Relaxed structures: CsPbIClBr

In CsPbIClBr, every Cs atom was replaced by K or Rb. Each began in the structure of CsPbIClBr, and the atoms and the lattice relaxed within its symmetry.

RbPbIClBr (Pmmm), held on the lattice of CsPbIClBr, relaxed in PBEsol (ABINIT):
{"group": "Pmmm", "cell": {"a": 5.607, "b": 5.907, "c": 6.3}, "sites": [["Br", "1e", 0, 0.5, 0], ["Cl", "1b", 0.5, 0, 0], ["I", "1c", 0, 0, 0.5], ["Pb", "1a", 0, 0, 0], ["Rb", "1h", 0.5, 0.5, 0.5]]}
